Tetragonal YNi9In2 from first principles

The starting structure is Materials Project mp-672335.

Method
VASP relaxed the atoms and the lattice in PBE, with PBE PAW potentials (Ni_pv, Y_sv, In_d), a 520 eV cutoff, Gaussian smearing of 0.1 eV and 3×3×6 k-points along the computed cell's own vectors. The spins are collinear and spin–orbit coupling is left out, so no moment has an orbital part. An atom's moment is the part within a sphere round it, so the atoms' moments needn't add up to the cell's.

Computing times, on virtual CPUs of a shared Intel Xeon server
Method | k-points | Work | Runs | Total CPU time
PBE (VASP) | 3×3×6 | 1 cell of 24 atoms, relaxed | 2 | 91 min
A total includes any relaxation, mostly from another method's geometry, and further runs for band edges, spin states, other properties or references, whose cells and meshes can differ.

The PBE formation energy is against the pure elements, each relaxed by the same method, and has no fitted corrections. In a test on known compounds, such values lay typically 0.05 eV per atom from measured enthalpies, and over 0.18 in one case of ten. It doesn't show whether the crystal is stable against other compounds.

Structure
The crystal is tetragonal (P4/mbm). Its 24-atom cell in fractional coordinates:
a, b, c = 8.22, 8.22, 4.836 Å; α, β, γ = 90°, 90°, 90°
Ni 0.5 0 0.5
Ni 0 0.5 0.5
Ni 0.7061 0.564 0.5
Ni 0.2939 0.436 0.5
Ni 0.2061 0.936 0.5
Ni 0.7939 0.064 0.5
Ni 0.436 0.7061 0.5
Ni 0.564 0.2939 0.5
Ni 0.064 0.2061 0.5
Ni 0.936 0.7939 0.5
Ni 0.8236 0.3236 0.7514
Ni 0.1764 0.6764 0.7514
Ni 0.3236 0.1764 0.7514
Ni 0.6764 0.8236 0.7514
Ni 0.1764 0.6764 0.2486
Ni 0.8236 0.3236 0.2486
Ni 0.6764 0.8236 0.2486
Ni 0.3236 0.1764 0.2486
Y 0.5 0.5 0
Y 0 0 0
In 0.6248 0.1248 0
In 0.3752 0.8752 0
In 0.1248 0.3752 0
In 0.8752 0.6248 0

Spin moments in μB, in the same order of atoms:
PBE: 0.13 0.13 0.21 0.21 0.21 0.21 0.21 0.21 0.21 0.21 0.15 0.15 0.15 0.15 0.15 0.15 0.15 0.15 −0.03 −0.03 0.00 0.00 0.00 0.00

Results
Property | Method and value
Net spin moment of the 24-atom cell | PBE gives 2.86 μB
Formation energy | PBE gives −0.220 eV/atom
Volume | PBE gives 13.61 Å³ per atom

In PBE the state given has parallel spins, and no gap or one of under 0.1 eV. Its spins started with sizes of 1.5 μB on Ni. The crystal was relaxed from a start with parallel spins. No other order was tried, so the true one is left open. The relaxation kept the symmetry of the atoms and their starting spins. Any distortions of under 0.02 Å were then averaged out.